Tetragonal TiNb2Ru3 from first principles

TiNb2Ru3 was derived from TiTa2Ru3 (P4/mmm; itself made from TaRu by substitution) by replacing Ta by Nb.

r2SCAN: meta-GGA DFT (our DFT code), gave the structure
PBEsol: plane-wave DFT (our DFT code), relaxed for itself

Computing times, on virtual CPUs of a shared Intel Xeon (Granite Rapids) server
Method | k-points | One run
r2SCAN (our DFT code) | 12×12×4 | 2.4 min on 1 CPU
r2SCAN (VASP) | 12×12×4 | not given
PBEsol (our DFT code) | 12×12×4 | 53 s on 1 CPU
r2SCAN+SOC (our DFT code) | 12×12×4 | 1.7 min on 6 CPUs
One run is the wall time to compute the 6-atom cell from scratch, at fixed geometry with those k-points, plus any analysis of its bands, orbitals and charges, which differs between methods.

The plasma energy is the unscreened one, from the bands' slopes on the Fermi surface, which was sampled on a fine grid of its own, and not on the k-mesh. It is not the plasmon's energy, which is shifted by transitions between bands. Among metals that have been measured, Drude fits to optical data mostly come within 10% of such values for simple and noble metals. They are up to about 40% lower for transition metals and their compounds, and lower still for strongly correlated ones. The mean over directions is a root mean square. The product ρλ of resistivity and mean free path follows from the Fermi surface alone, which was sampled on a fine grid of its own, and not on the k-mesh. It assumes one mean free path λ for all electrons, and gives neither ρ nor λ by itself. The smaller it is, the less resistivity a thin film's or wire's surfaces add. As a guide to real films it is rough: among metals that have been measured, fits to resistivity against thickness match it for some, and are larger for most, at times tenfold. The mean over directions is a harmonic one.

data_TiNb2Ru3
_symmetry_space_group_name_H-M 'P4/mmm'
_symmetry_Int_Tables_number 123
_cell_length_a 3.07
_cell_length_b 3.07
_cell_length_c 9.733
_cell_angle_alpha 90
_cell_angle_beta 90
_cell_angle_gamma 90
loop_
_atom_site_label
_atom_site_fract_x
_atom_site_fract_y
_atom_site_fract_z
Ti1 0.5 0.5 0
Ru1 0 0 0.1552
Ru2 0 0 0.5
Nb1 0.5 0.5 0.328

At 0 K, PBEsol finds an imaginary vibration in a supercell of 108 atoms, which may only come from too few k-points.

Property | Method and value
Formation energy (eV/atom) | r2SCAN gives −0.441, PBEsol gives −0.374
Volume per atom (Å³) | r2SCAN gives 15.29, PBEsol gives 15.00
Drude plasma energy (mean over directions), in eV | r2SCAN gives 5.28, PBEsol gives 5.30
Resistivity times mean free path, ρλ (mean over directions), in 10⁻¹⁶ Ω m² | r2SCAN gives 7.75, PBEsol gives 7.64

It has no band gap in r2SCAN, and the states at the Fermi level are mainly Nb d and Ru d.